Computed properties of HgInN3O6 (R3)

This crystal was built from CdTlN3O6 (R3) by replacing Cd by Hg, then replacing Tl by In.

We optimised the atoms and lattice with plane-wave HSE06 in VASP, keeping the symmetry. We then ran mBJ (VASP) on the result. For comparison we relaxed it with r2SCAN (VASP).

Computing times, on virtual CPUs of a shared AMD EPYC server
Method | k-points | One run
HSE06 (VASP) | 3×3×3 | 8 min on 8 CPUs
r2SCAN (VASP) | 5×5×5 | 3.6 min on 1 CPU
mBJ (VASP) | 5×5×5 | 6.3 min on 1 CPU
PBE0 (VASP) | 3×3×3 | 2.1 min on 12 CPUs
HSE06+BSE (VASP) | 5×5×5 | 15 min on 16 CPUs
One run is the wall time to compute the 11-atom cell from scratch, at fixed geometry with those k-points, plus any analysis of its bands, orbitals and charges, which differs between methods. Semilocal runs correct the energies, forces and stresses of HSE06 (VASP) for a coarse k-mesh, and a single run's time leaves them out. The time of a method with +BSE in its name includes its semilocal bands and screening, but not the run whose gap it borrows.

A machine-learned potential finds that this structure, once disturbed, distorts and gains at least 10 meV per atom. Spin-orbit coupling is left out of the properties listed below, though the crystal holds Hg. The HSE06 k-mesh is coarse, which can put its gap about 0.05 eV off.

The crystal is trigonal (R3). Its primitive cell in extended XYZ format, in Å:
11
Lattice="3.913 2.2592 3.1721 -3.913 2.2592 3.1721 0 -4.5183 3.1721" pbc="T T T"
N -1.731 0.759 6.323
N 0.208 -1.879 6.323
N 1.523 1.12 6.323
O 0.962 -1.577 2.926
O 0.884 1.622 2.926
O -1.847 -0.045 2.926
O -0.543 2.611 4.137
O -1.989 -1.776 4.137
O 2.533 -0.835 4.137
Hg 0 0 4.625
In 0 0 9.321

Property | Method and value
Band gap (eV) | HSE06 gives 2.66, r2SCAN gives 1.63, mBJ gives 2.37
Formation energy (eV/atom) | HSE06 gives −0.209, r2SCAN gives −0.273
Volume per atom (Å³) | HSE06 gives 15.30, r2SCAN gives 14.78
Harmonic-mean electron mass (m_e) | HSE06 gives 0.457, r2SCAN gives 0.503
Harmonic-mean hole mass (m_e) | r2SCAN gives 1.52

In HSE06 the gap is indirect; the valence edge is mainly O p and N p. PBE0 typically makes a semiconductor's gap 0.5 eV too wide. The hybrid PBE0 in the program VASP disagrees on the band gap, giving 3.54 eV. The machine-learned potential MACE-MPA-0 has no result, as it relaxes the crystal to another structure. Excitons were added by the Bethe-Salpeter equation (HSE06+BSE, in VASP), on r2SCAN bands moved rigidly to the gap of HSE06. In tests, such excitons' binding energies lay 10 to 90% above those of published calculations. The ions are held still. In a polar crystal their screening weakens the real binding, at times severalfold if it is well under 1 eV. In HSE06+BSE, the lowest direct exciton's binding energy is 1.36 eV. The binding energy counts from the smallest direct gap, and that exciton is dark or weak.